Relaxed structures: Ni6Zn2N

Films of Ni6Zn2N with (111) faces were cut to different thicknesses. Each has the bulk's composition, and bare surfaces. Indices refer to the conventional cell of the ordered crystal (Fm-3m). The in-plane lattice was held at the bulk's, and all atoms relaxed.

Ni6Zn2N (Fm-3m), relaxed in PBEsol:
{"group": "Fm-3m", "cell": {"a": 7.209}, "sites": [["N", "4a", 0, 0, 0], ["Ni", "24e", 0, 0, 0.2558], ["Zn", "8c", 0.25, 0.25, 0.25]]}

The (111) surface of Ni6Zn2N (Fm-3m), 4.2 Å film, relaxed in r2SCAN:
9
Lattice="5.1131 0 0 -2.5565 4.428 0 0 0 15.129" pbc="T T F"
Zn 0 0 6.331
Ni 2.557 0.089 6.585
Ni 1.355 2.17 6.585
Ni 3.758 2.17 6.585
N 0 2.952 7.565
Ni 0 1.387 8.544
Ni -1.355 3.735 8.544
Ni 1.355 3.735 8.544
Zn 2.557 1.476 8.798

The (111) surface of Ni6Zn2N (Fm-3m), 4.2 Å film, relaxed in PBEsol:
9
Lattice="5.0973 0 0 -2.5486 4.4144 0 0 0 15.129" pbc="T T F"
Zn 0 0 6.342
Ni 2.549 0.085 6.584
Ni 1.348 2.165 6.584
Ni 3.749 2.165 6.584
N 0 2.943 7.565
Ni 0 1.386 8.545
Ni -1.348 3.721 8.545
Ni 1.348 3.721 8.545
Zn 2.549 1.471 8.787

The (111) surface of Ni6Zn2N (Fm-3m), 8.3 Å film, relaxed in r2SCAN:
18
Lattice="5.1131 0 0 -2.5565 4.428 0 0 0 19.2909" pbc="T T F"
Zn 0 0 6.338
Ni 2.557 0.095 6.583
Ni 1.36 2.167 6.583
Ni 3.753 2.167 6.583
N 0 2.952 7.508
Ni 0 1.432 8.622
Ni -1.317 3.712 8.622
Ni 1.317 3.712 8.622
Zn 2.557 1.476 8.657
Zn 0 2.952 10.634
Ni 1.24 0.716 10.669
Ni 3.873 0.716 10.669
Ni 2.557 2.996 10.669
N 2.557 1.476 11.783
Ni -1.196 2.261 12.708
Ni 1.196 2.261 12.708
Ni 0 4.333 12.708
Zn 0 0 12.953

The (111) surface of Ni6Zn2N (Fm-3m), 8.3 Å film, relaxed in PBEsol:
18
Lattice="5.0973 0 0 -2.5486 4.4144 0 0 0 19.2909" pbc="T T F"
Zn 0 0 6.357
Ni 2.549 0.092 6.59
Ni 1.354 2.161 6.59
Ni 3.743 2.161 6.59
N 0 2.943 7.515
Ni 0 1.428 8.623
Ni -1.312 3.7 8.623
Ni 1.312 3.7 8.623
Zn 2.549 1.471 8.66
Zn 0 2.943 10.631
Ni 1.237 0.714 10.668
Ni 3.861 0.714 10.668
Ni 2.549 2.986 10.668
N 2.549 1.471 11.776
Ni -1.194 2.253 12.701
Ni 1.194 2.253 12.701
Ni 0 4.322 12.701
Zn 0 0 12.934

The (111) surface of Ni6Zn2N (Fm-3m), 12.5 Å film, relaxed in r2SCAN:
27
Lattice="5.1131 0 0 -2.5565 4.428 0 0 0 23.4528" pbc="T T F"
Zn 0 0 6.329
Ni 2.557 0.09 6.577
Ni 1.356 2.169 6.577
Ni 3.757 2.169 6.577
N 0 2.952 7.499
Ni 0 1.432 8.621
Zn 2.557 1.476 8.634
Ni -1.316 3.712 8.621
Ni 1.316 3.712 8.621
Ni 1.247 0.72 10.663
Ni 3.866 0.72 10.663
Zn 0 2.952 10.663
Ni 2.557 2.988 10.663
N 2.557 1.476 11.726
Zn 0 0 12.79
Ni -1.247 2.232 12.79
Ni 1.247 2.232 12.79
Ni 0 4.392 12.79
Ni 0 1.52 14.832
Zn 2.557 1.476 14.819
Ni -1.24 3.668 14.832
Ni 1.24 3.668 14.832
N 0 0 15.954
Ni 1.356 0.783 16.876
Ni 3.757 0.783 16.876
Ni 2.557 2.862 16.876
Zn 0 2.952 17.124

The (111) surface of Ni6Zn2N (Fm-3m), 12.5 Å film, relaxed in PBEsol:
27
Lattice="5.0973 0 0 -2.5486 4.4144 0 0 0 23.4528" pbc="T T F"
Zn 0 0 6.354
Ni 2.549 0.089 6.59
Ni 1.351 2.163 6.59
Ni 3.746 2.163 6.59
N 0 2.943 7.513
Ni 0 1.429 8.629
Zn 2.549 1.471 8.643
Ni -1.311 3.7 8.629
Ni 1.311 3.7 8.629
Ni 1.243 0.718 10.666
Ni 3.854 0.718 10.666
Zn 0 2.943 10.667
Ni 2.549 2.979 10.666
N 2.549 1.471 11.726
Zn 0 0 12.786
Ni -1.243 2.225 12.787
Ni 1.243 2.225 12.787
Ni 0 4.379 12.787
Ni 0 1.514 14.824
Zn 2.549 1.471 14.809
Ni -1.237 3.657 14.824
Ni 1.237 3.657 14.824
N 0 0 15.94
Ni 1.351 0.78 16.863
Ni 3.746 0.78 16.863
Ni 2.549 2.854 16.863
Zn 0 2.943 17.099

The (111) surface of Ni6Zn2N (Fm-3m), 16.6 Å film, relaxed in r2SCAN:
36
Lattice="5.1131 0 0 -2.5565 4.428 0 0 0 27.6147" pbc="T T F"
Zn 0 0 6.323
Ni 2.557 0.091 6.57
Ni 1.357 2.169 6.57
Ni 3.756 2.169 6.57
N 0 2.952 7.492
Ni 0 1.432 8.614
Zn 2.557 1.476 8.627
Ni -1.316 3.712 8.614
Ni 1.316 3.712 8.614
Ni 1.248 0.721 10.657
Ni 3.865 0.721 10.657
Zn 0 2.952 10.657
Ni 2.557 2.987 10.657
N 2.557 1.476 11.719
Zn 0 0 12.766
Ni -1.247 2.232 12.788
Ni 1.247 2.232 12.788
Ni 0 4.392 12.788
Ni 0 1.512 14.827
Zn 2.557 1.476 14.849
Ni -1.247 3.672 14.827
Ni 1.247 3.672 14.827
N 0 0 15.896
Ni 1.308 0.755 16.958
Ni 3.805 0.755 16.958
Ni 2.557 2.917 16.958
Zn 0 2.952 16.957
Zn 0 0 18.988
Ni 2.557 0.044 19
Ni 1.316 2.192 19
Ni 3.797 2.192 19
N 0 2.952 20.123
Ni 0 1.385 21.045
Ni -1.357 3.735 21.045
Ni 1.357 3.735 21.045
Zn 2.557 1.476 21.292

The (111) surface of Ni6Zn2N (Fm-3m), 16.6 Å film, relaxed in PBEsol:
36
Lattice="5.0973 0 0 -2.5486 4.4144 0 0 0 27.6147" pbc="T T F"
Zn 0 0 6.354
Ni 2.549 0.089 6.589
Ni 1.351 2.163 6.589
Ni 3.746 2.163 6.589
N 0 2.943 7.512
Ni 0 1.429 8.629
Zn 2.549 1.471 8.642
Ni -1.311 3.7 8.629
Ni 1.311 3.7 8.629
Ni 1.244 0.719 10.667
Ni 3.853 0.719 10.667
Zn 0 2.943 10.667
Ni 2.549 2.977 10.667
N 2.549 1.471 11.726
Zn 0 0 12.769
Ni -1.243 2.225 12.791
Ni 1.243 2.225 12.791
Ni 0 4.379 12.791
Ni 0 1.507 14.824
Zn 2.549 1.471 14.846
Ni -1.243 3.661 14.824
Ni 1.243 3.661 14.824
N 0 0 15.889
Ni 1.304 0.753 16.948
Ni 3.793 0.753 16.948
Zn 0 2.943 16.948
Ni 2.549 2.908 16.948
Zn 0 0 18.972
Ni 2.549 0.042 18.986
Ni 1.311 2.186 18.986
Ni 3.786 2.186 18.986
N 0 2.943 20.103
Ni 0 1.382 21.025
Ni -1.351 3.723 21.025
Ni 1.351 3.723 21.025
Zn 2.549 1.471 21.261
